Relaxed structures: WAlO4

In WAlO4, one Al atom in 8 was replaced by B, Nb or Re. All runs used one cell of 48 atoms, in which the atoms and the lattice relaxed.

Nb substituting for Al in WAlO4 (C2/m), 1 in 8, relaxed in r2SCAN:
{"group": "C2/m", "cell": {"a": 9.233, "b": 11.391, "c": 9.235, "beta": 92.42}, "sites": [["Al", "2a", 0, 0, 0], ["Al", "2b", 0, 0.5, 0], ["Al", "2c", 0, 0, 0.5], ["Al", "4g", 0, 0.2531, 0], ["Al", "4h", 0, 0.243, 0.5], ["Nb", "2d", 0, 0.5, 0.5], ["O", "4i", 0.1478, 0, 0.8525], ["O", "4i", 0.1506, 0.5, 0.8482], ["O", "4i", 0.1512, 0.5, 0.3485], ["O", "4i", 0.152, 0, 0.349], ["O", "8j", 0.0975, 0.1262, 0.0971], ["O", "8j", 0.0996, 0.376, 0.0993], ["O", "8j", 0.0996, 0.1235, 0.5998], ["O", "8j", 0.1, 0.3684, 0.6004], ["O", "8j", 0.1371, 0.2513, 0.8637], ["O", "8j", 0.138, 0.2499, 0.3611], ["W", "8j", 0.2439, 0.1358, 0.2438], ["W", "8j", 0.2479, 0.1366, 0.7534]]}

Nb substituting for Al in WAlO4 (C2/m), 1 in 8, relaxed in PBEsol:
48
Lattice="0.1864 5.6906 -4.6138 0.1864 -5.6906 -4.6138 -9.237 0 0.0034" pbc="T T T"
O -5.193 0 -8.314
O -0.572 0 -8.311
O -7.54 -1.491 -7.844
O -2.911 -1.411 -7.84
O -2.911 1.411 -7.84
O -7.54 1.491 -7.844
Al -2.03 -2.811 -6.92
Nb -6.648 0 -6.918
Al -2.029 0 -6.92
Al -2.03 2.811 -6.92
O -5.756 -1.491 -5.993
O -1.148 -1.411 -5.999
O -1.148 1.411 -5.999
O -5.756 1.491 -5.993
O -3.344 -2.831 -5.651
O -3.344 2.831 -5.651
O -7.985 -2.844 -5.643
O -7.985 2.844 -5.643
O -8.103 0 -5.523
O -3.488 0 -5.529
W 0.134 -4.149 -4.669
W 0.134 4.149 -4.669
W -4.401 -4.142 -4.631
W -4.38 -1.542 -4.557
W 0.156 -1.549 -4.595
W -4.38 1.542 -4.557
W 0.156 1.549 -4.595
W -4.401 4.142 -4.631
O -5.384 0 -3.705
O -0.797 0 -3.671
O -0.902 -2.86 -3.575
O -5.498 -2.846 -3.58
O -5.498 2.846 -3.58
O -0.902 2.86 -3.575
O -7.722 -1.406 -3.226
O -3.079 -1.436 -3.207
O -7.722 1.406 -3.226
O -3.079 1.436 -3.207
Al -6.835 -2.769 -2.304
Al -6.835 0 -2.304
Al -2.216 0 -2.306
Al -6.835 2.769 -2.304
O -5.948 -1.406 -1.383
O -1.353 -1.436 -1.405
O -5.948 1.406 -1.383
O -1.353 1.436 -1.405
O -8.285 0 -0.903
O -3.635 0 -0.941

Nb substituting for Al in WAlO4 (C2/m), 1 in 8, relaxed in r2SCAN+D3(BJ)-ATM:
{"group": "C2/m", "cell": {"a": 9.218, "b": 11.376, "c": 9.22, "beta": 92.4}, "sites": [["Al", "2a", 0, 0, 0], ["Al", "2b", 0, 0.5, 0], ["Al", "2c", 0, 0, 0.5], ["Al", "4g", 0, 0.2532, 0], ["Al", "4h", 0, 0.243, 0.5], ["Nb", "2d", 0, 0.5, 0.5], ["O", "4i", 0.1477, 0, 0.8527], ["O", "4i", 0.1503, 0.5, 0.8483], ["O", "4i", 0.1512, 0.5, 0.3485], ["O", "4i", 0.1518, 0, 0.3493], ["O", "8j", 0.0974, 0.1262, 0.0971], ["O", "8j", 0.0996, 0.1234, 0.5998], ["O", "8j", 0.0996, 0.376, 0.0992], ["O", "8j", 0.1, 0.3683, 0.6004], ["O", "8j", 0.137, 0.2513, 0.8638], ["O", "8j", 0.1379, 0.2499, 0.3612], ["W", "8j", 0.2439, 0.1357, 0.2438], ["W", "8j", 0.2478, 0.1365, 0.7534]]}

Re substituting for Al in WAlO4 (C2/m), 1 in 8, spin-polarized, relaxed in r2SCAN:
{"group": "C2/m", "cell": {"a": 9.204, "b": 11.426, "c": 9.205, "beta": 92.5}, "sites": [["Al", "2a", 0, 0, 0], ["Al", "2b", 0, 0.5, 0], ["Al", "2c", 0, 0, 0.5], ["Al", "4g", 0, 0.2516, 0], ["Al", "4h", 0, 0.244, 0.5], ["O", "4i", 0.1494, 0, 0.8515], ["O", "4i", 0.1499, 0.5, 0.8476], ["O", "4i", 0.1514, 0.5, 0.3478], ["O", "4i", 0.1529, 0, 0.3496], ["O", "8j", 0.0979, 0.1255, 0.098], ["O", "8j", 0.0993, 0.3756, 0.099], ["O", "8j", 0.0994, 0.1234, 0.5998], ["O", "8j", 0.1006, 0.3669, 0.6007], ["O", "8j", 0.138, 0.2501, 0.3604], ["O", "8j", 0.1381, 0.2504, 0.8635], ["Re", "2d", 0, 0.5, 0.5], ["W", "8j", 0.2463, 0.1353, 0.246], ["W", "8j", 0.2488, 0.1357, 0.7525]]}

Re substituting for Al in WAlO4 (C2/m), 1 in 8, spin-polarized, relaxed in PBEsol:
{"group": "C2/m", "cell": {"a": 9.208, "b": 11.405, "c": 9.211, "beta": 92.37}, "sites": [["Al", "2a", 0, 0, 0], ["Al", "2b", 0, 0.5, 0], ["Al", "2c", 0, 0, 0.5], ["Al", "4g", 0, 0.2516, 0], ["Al", "4h", 0, 0.2443, 0.5], ["O", "4i", 0.1493, 0, 0.8513], ["O", "4i", 0.1502, 0.5, 0.3492], ["O", "4i", 0.1502, 0.5, 0.8477], ["O", "4i", 0.1525, 0, 0.3495], ["O", "8j", 0.0981, 0.1253, 0.0981], ["O", "8j", 0.0994, 0.3757, 0.0991], ["O", "8j", 0.0997, 0.1235, 0.5998], ["O", "8j", 0.1009, 0.3687, 0.6007], ["O", "8j", 0.1381, 0.2505, 0.3605], ["O", "8j", 0.1384, 0.2502, 0.8628], ["Re", "2d", 0, 0.5, 0.5], ["W", "8j", 0.2462, 0.1351, 0.246], ["W", "8j", 0.2492, 0.135, 0.7522]]}

Re substituting for Al in WAlO4 (C2/m), 1 in 8, spin-polarized, relaxed in r2SCAN+D3(BJ)-ATM:
{"group": "C2/m", "cell": {"a": 9.189, "b": 11.41, "c": 9.191, "beta": 92.48}, "sites": [["Al", "2a", 0, 0, 0], ["Al", "2b", 0, 0.5, 0], ["Al", "2c", 0, 0, 0.5], ["Al", "4g", 0, 0.2517, 0], ["Al", "4h", 0, 0.2439, 0.5], ["O", "4i", 0.1492, 0, 0.8517], ["O", "4i", 0.1496, 0.5, 0.8478], ["O", "4i", 0.1513, 0.5, 0.3478], ["O", "4i", 0.1527, 0, 0.3498], ["O", "8j", 0.0979, 0.1254, 0.0979], ["O", "8j", 0.0993, 0.3756, 0.0989], ["O", "8j", 0.0994, 0.1233, 0.5998], ["O", "8j", 0.1007, 0.3668, 0.6007], ["O", "8j", 0.138, 0.2501, 0.3605], ["O", "8j", 0.138, 0.2504, 0.8636], ["Re", "2d", 0, 0.5, 0.5], ["W", "8j", 0.2463, 0.1352, 0.2459], ["W", "8j", 0.2488, 0.1357, 0.7526]]}
